Relaxed structures: BaPbO3

In BaPbO3, every Pb atom was replaced by Zr, Mo, Sn or Ta. Each began in the structure of BaPbO3, and the atoms and the lattice relaxed within its symmetry.

BaMoO3 (Pm-3m), relaxed in PBEsol (VASP):
{"group": "Pm-3m", "cell": {"a": 4.023}, "sites": [["Ba", "1b", 0.5, 0.5, 0.5], ["Mo", "1a", 0, 0, 0], ["O", "3d", 0, 0, 0.5]]}

BaMoO3 (Pm-3m), held on the lattice of BaPbO3, relaxed in PBEsol (VASP):
{"group": "Pm-3m", "cell": {"a": 4.294}, "sites": [["Ba", "1b", 0.5, 0.5, 0.5], ["Mo", "1a", 0, 0, 0], ["O", "3d", 0, 0, 0.5]]}
